Relaxed structures: VRh3

Films of VRh3 with (111) faces were cut to different thicknesses. Each has the bulk's composition, and bare surfaces. The in-plane lattice was held at the bulk's, and all atoms relaxed.

VRh3 (Pm-3m), relaxed in r2SCAN+D3(BJ):
{"group": "Pm-3m", "cell": {"a": 3.757}, "sites": [["Rh", "3c", 0, 0.5, 0.5], ["V", "1a", 0, 0, 0]]}

The (111) surface of VRh3 (Pm-3m), 4.3 Å film, relaxed in r2SCAN:
8
Lattice="5.3369 0 0 -2.6684 4.6219 0 0 0 15.1681" pbc="T T F"
Rh 0 1.573 6.532
Rh -1.306 3.835 6.532
Rh 1.306 3.835 6.532
V 2.668 1.541 6.722
V 0 3.081 8.446
Rh 1.363 0.787 8.636
Rh 3.974 0.787 8.636
Rh 2.668 3.048 8.636

The (111) surface of VRh3 (Pm-3m), 4.3 Å film, relaxed in PBEsol:
8
Lattice="5.3105 0 0 -2.6553 4.5991 0 0 0 15.1681" pbc="T T F"
Rh 0 1.566 6.541
Rh -1.299 3.816 6.541
Rh 1.299 3.816 6.541
V 2.655 1.533 6.7
V 0 3.066 8.468
Rh 1.356 0.783 8.627
Rh 3.955 0.783 8.627
Rh 2.655 3.033 8.627

The (111) surface of VRh3 (Pm-3m), 4.3 Å film, relaxed in r2SCAN+D3(BJ):
8
Lattice="5.3132 0 0 -2.6566 4.6014 0 0 0 15.1681" pbc="T T F"
Rh 0 1.564 6.527
Rh -1.302 3.819 6.527
Rh 1.302 3.819 6.527
V 2.657 1.534 6.719
V 0 3.068 8.449
Rh 1.355 0.782 8.641
Rh 3.959 0.782 8.641
Rh 2.657 3.037 8.641

The (111) surface of VRh3 (Pm-3m), 6.5 Å film, relaxed in r2SCAN:
12
Lattice="5.3369 0 0 -2.6684 4.6219 0 0 0 17.3362" pbc="T T F"
Rh 0 1.577 6.548
Rh -1.303 3.834 6.548
Rh 1.303 3.834 6.548
V 2.668 1.541 6.618
Rh 1.334 0.77 8.668
Rh 4.003 0.77 8.668
V 0 3.081 8.668
Rh 2.668 3.081 8.668
V 0 0 10.719
Rh -1.303 2.329 10.788
Rh 1.303 2.329 10.788
Rh 0 4.586 10.788

The (111) surface of VRh3 (Pm-3m), 6.5 Å film, relaxed in PBEsol:
12
Lattice="5.3105 0 0 -2.6553 4.5991 0 0 0 17.3362" pbc="T T F"
V 2.655 1.533 6.619
Rh 0 1.567 6.557
Rh -1.298 3.816 6.557
Rh 1.298 3.816 6.557
Rh 1.328 0.767 8.668
Rh 3.983 0.767 8.668
V 0 3.066 8.668
Rh 2.655 3.066 8.668
V 0 0 10.717
Rh -1.298 2.317 10.779
Rh 1.298 2.317 10.779
Rh 0 4.565 10.779

The (111) surface of VRh3 (Pm-3m), 6.5 Å film, relaxed in r2SCAN+D3(BJ):
12
Lattice="5.3132 0 0 -2.6566 4.6014 0 0 0 17.3362" pbc="T T F"
Rh 0 1.568 6.546
Rh -1.299 3.817 6.546
Rh 1.299 3.817 6.546
V 2.657 1.534 6.615
Rh 1.328 0.767 8.668
Rh 3.985 0.767 8.668
V 0 3.068 8.668
Rh 2.657 3.068 8.668
V 0 0 10.721
Rh -1.299 2.318 10.79
Rh 1.299 2.318 10.79
Rh 0 4.567 10.79

The (111) surface of VRh3 (Pm-3m), 8.7 Å film, relaxed in r2SCAN:
16
Lattice="5.3369 0 0 -2.6684 4.6219 0 0 0 19.5043" pbc="T T F"
Rh 0 1.563 6.514
Rh -1.315 3.84 6.514
Rh 1.315 3.84 6.514
V 2.668 1.541 6.687
V 0 3.081 8.478
Rh 1.337 0.772 8.672
Rh 4 0.772 8.672
Rh 2.668 3.078 8.672
Rh 2.668 0.003 10.832
Rh 1.337 2.31 10.832
Rh 4 2.31 10.832
V 0 0 11.026
V 2.668 1.541 12.817
Rh 0 1.518 12.99
Rh -1.354 3.863 12.99
Rh 1.354 3.863 12.99

The (111) surface of VRh3 (Pm-3m), 8.7 Å film, relaxed in PBEsol:
16
Lattice="5.3105 0 0 -2.6553 4.5991 0 0 0 19.5043" pbc="T T F"
Rh 0 1.555 6.533
Rh -1.308 3.821 6.533
Rh 1.308 3.821 6.533
V 2.655 1.533 6.685
V 0 3.066 8.503
Rh 1.33 0.768 8.676
Rh 3.98 0.768 8.676
Rh 2.655 3.063 8.676
Rh 2.655 0.003 10.828
Rh 1.33 2.298 10.828
Rh 3.98 2.298 10.828
V 0 0 11.001
V 2.655 1.533 12.819
Rh 0 1.511 12.971
Rh -1.347 3.844 12.971
Rh 1.347 3.844 12.971

The (111) surface of VRh3 (Pm-3m), 8.7 Å film, relaxed in r2SCAN+D3(BJ):
16
Lattice="5.3132 0 0 -2.6566 4.6014 0 0 0 19.5043" pbc="T T F"
Rh 0 1.555 6.516
Rh -1.31 3.824 6.516
Rh 1.31 3.824 6.516
V 2.657 1.534 6.688
V 0 3.068 8.485
Rh 1.329 0.767 8.677
Rh 3.984 0.767 8.677
Rh 2.657 3.066 8.677
Rh 2.657 0.001 10.828
Rh 1.329 2.3 10.828
Rh 3.984 2.3 10.828
V 0 0 11.02
V 2.657 1.534 12.816
Rh 0 1.513 12.988
Rh -1.347 3.845 12.988
Rh 1.347 3.845 12.988
